Relaxed structures: In2SnSe3

The amount of Cd in In2SnSe3 was varied, by putting it in place of one In atom (7-fold site) in cells of 24 and 12 atoms. In each cell the atoms and the lattice relaxed.

In2SnSe3 (P21/m), relaxed in r2SCAN (our DFT code):
{"group": "P2_1/m", "cell": {"a": 6.644, "b": 4.204, "c": 12.962, "beta": 97.04}, "sites": [["In", "2e", 0.0083, 0.75, 0.3586], ["In", "2e", 0.0713, 0.75, 0.1166], ["Se", "2e", 0.1652, 0.75, 0.9136], ["Se", "2e", 0.2417, 0.25, 0.4614], ["Se", "2e", 0.4356, 0.75, 0.2112], ["Sn", "2e", 0.4372, 0.75, 0.6533]]}

In2SnSe3 (P21/m), relaxed in PBEsol (our DFT code):
{"group": "P2_1/m", "cell": {"a": 6.423, "b": 4.181, "c": 12.783, "beta": 96.65}, "sites": [["In", "2e", 0.0207, 0.75, 0.3562], ["In", "2e", 0.0892, 0.75, 0.1122], ["Se", "2e", 0.1616, 0.75, 0.905], ["Se", "2e", 0.2507, 0.25, 0.4654], ["Se", "2e", 0.4575, 0.75, 0.2137], ["Sn", "2e", 0.4091, 0.75, 0.6471]]}

In2SnSe3 (P21/m), relaxed in HSE06 (our DFT code):
{"group": "P2_1/m", "cell": {"a": 6.662, "b": 4.205, "c": 13.347, "beta": 98.67}, "sites": [["In", "2e", 0.0113, 0.75, 0.3568], ["In", "2e", 0.0913, 0.75, 0.107], ["Se", "2e", 0.1505, 0.75, 0.9098], ["Se", "2e", 0.2468, 0.25, 0.4653], ["Se", "2e", 0.4318, 0.75, 0.2221], ["Sn", "2e", 0.4364, 0.75, 0.6411]]}

In2SnSe3 (P21/m), relaxed in optB88-vdW (CP2K):
{"group": "P2_1/m", "cell": {"a": 6.789, "b": 4.268, "c": 13.064, "beta": 96.51}, "sites": [["In", "2e", 0.0197, 0.75, 0.3568], ["In", "2e", 0.098, 0.75, 0.1097], ["Se", "2e", 0.1455, 0.75, 0.9009], ["Se", "2e", 0.2477, 0.25, 0.4644], ["Se", "2e", 0.4553, 0.75, 0.2056], ["Sn", "2e", 0.4308, 0.75, 0.65]]}

Cd substituting for In (7-fold site) in In2SnSe3 (P21/m), 12.5% Cd, relaxed in r2SCAN (our DFT code):
24
Lattice="-6.5452 4.2548 -0.1127 6.5452 4.2548 0.1127 1.7126 -4.2548 -12.8505" pbc="T T T"
Se 0.388 1.057 -11.859
Se 6.933 1.07 -11.746
In 1.889 -1.064 -11.638
In 1.857 3.191 -11.174
Se 4.321 3.191 -10.114
Se 3.648 -1.064 -9.775
Sn -1.653 0.932 -8.462
Sn 4.892 1.195 -8.349
In 1.015 3.191 -8.261
Cd 1.656 -1.064 -7.845
Se 2.532 1.253 -6.886
Se 2.532 5.129 -6.886
Se 5.823 3.191 -6.046
Se -0.771 3.191 -5.909
In 0.569 1.059 -4.617
In 0.569 5.324 -4.617
Sn 3.442 3.191 -4.464
Sn -3.11 3.191 -4.419
Se -2.501 1.037 -2.806
Se -2.501 5.345 -2.806
In -0.217 0.991 -1.561
In -0.217 5.391 -1.561
Se 1.249 3.191 -1.214
Se -5.251 3.191 -1.08

Cd substituting for In (7-fold site) in In2SnSe3 (P21/m), 12.5% Cd, relaxed in PBEsol (our DFT code):
24
Lattice="-6.2221 4.2061 -0.0574 6.2221 4.2061 0.0574 1.7378 -4.2061 -12.9193" pbc="T T T"
Se 0.41 1.062 -11.863
Se 6.632 1.041 -11.806
In 1.943 -1.052 -11.654
In 1.983 3.155 -11.339
Se -1.904 -1.052 -10.152
Se 3.72 -1.052 -9.816
In 1.184 3.155 -8.383
Sn -1.338 0.942 -8.349
Sn 4.884 1.161 -8.292
Cd 1.534 -1.052 -8.115
Se -3.741 0.941 -6.955
Se 2.481 1.162 -6.898
Se 5.56 3.155 -6.055
Se -0.709 3.155 -6.024
In 0.508 1.067 -4.572
Sn -3.065 3.155 -4.609
Sn 3.161 3.155 -4.618
In 0.508 5.242 -4.572
Se -2.431 1.045 -2.894
Se -2.431 5.265 -2.894
In -0.286 1.003 -1.465
In -0.286 5.307 -1.465
Se 1.247 3.155 -1.198
Se -4.937 3.155 -1.101

Cd substituting for In (7-fold site) in In2SnSe3 (P21/m), 12.5% Cd, relaxed in HSE06 (our DFT code):
24
Lattice="-6.4839 4.2435 0.013 6.4839 4.2435 -0.013 1.9515 -4.2435 -13.3241" pbc="T T T"
Se 7.073 1.072 -12.261
Se 0.589 1.049 -12.248
In 2.123 -1.061 -12.039
In 2.125 3.183 -11.596
Se 4.519 3.183 -10.415
Se 3.769 -1.061 -10.114
Sn -1.451 0.93 -8.58
Sn 5.033 1.191 -8.593
In 1.215 3.183 -8.633
Cd 1.762 -1.061 -8.223
Se 2.66 1.229 -7.196
Se 2.66 5.136 -7.196
Se 5.866 3.183 -6.406
Se -0.638 3.183 -6.193
Sn 3.539 3.183 -4.858
In 0.68 1.072 -4.771
In 0.68 5.293 -4.771
Sn -2.921 3.183 -4.722
Se -2.296 1.04 -3.051
Se -2.296 5.325 -3.051
In -0.342 0.997 -1.396
In -0.342 5.368 -1.396
Se 1.169 3.183 -1.199
Se 1.211 7.426 -1.01

Cd substituting for In (7-fold site) in In2SnSe3 (P21/m), 25% Cd, relaxed in r2SCAN (our DFT code):
12
Lattice="0 -4.0896 0 -6.4546 0 -0.187 1.5526 0 -12.8209" pbc="T T T"
In -2.771 -1.022 -12.56
Se -4.728 -3.067 -11.512
Se -1.759 -1.022 -9.74
Cd 0.946 -1.022 -9.451
Se -4.844 -3.067 -7.917
Sn -2.078 -3.067 -7.873
Se -1.187 -1.022 -5.363
In -5.726 -3.067 -5.225
Sn -3.571 -1.022 -3.851
Se -6.1 -1.022 -2.118
Se -3.226 -3.067 -1.738
In -0.822 -3.067 -0.887

Cd substituting for In (7-fold site) in In2SnSe3 (P21/m), 25% Cd, relaxed in PBEsol (our DFT code):
12
Lattice="0 -4.0457 0 -6.3849 0 -0.1388 1.6252 0 -12.6013" pbc="T T T"
In -2.66 -1.011 -12.309
Se -4.553 -3.034 -11.241
Se -1.645 -1.011 -9.584
Cd 1.017 -1.011 -9.266
Se -4.7 -3.034 -7.711
Sn -1.925 -3.034 -7.677
Se -1.189 -1.011 -5.345
In -5.64 -3.034 -5.062
Sn -3.532 -1.011 -3.745
Se -6.063 -1.011 -2.136
Se -3.242 -3.034 -1.638
In -0.811 -3.034 -0.866

Cd substituting for In (7-fold site) in In2SnSe3 (P21/m), 25% Cd, relaxed in optB88-vdW (CP2K):
12
Lattice="0 -4.1522 0 -6.6291 0 -0.1668 1.6383 0 -12.9459" pbc="T T T"
In -2.83 -1.038 -12.65
Se -4.804 -3.114 -11.591
Se -1.742 -1.038 -9.859
Cd 0.995 -1.038 -9.524
Se -4.946 -3.114 -7.961
Sn -2.121 -3.114 -7.948
Se -1.251 -1.038 -5.48
In -5.901 -3.114 -5.197
Sn -3.559 -1.038 -3.856
Se -6.277 -1.038 -2.166
Se -3.305 -3.114 -1.712
In -0.832 -3.114 -0.899
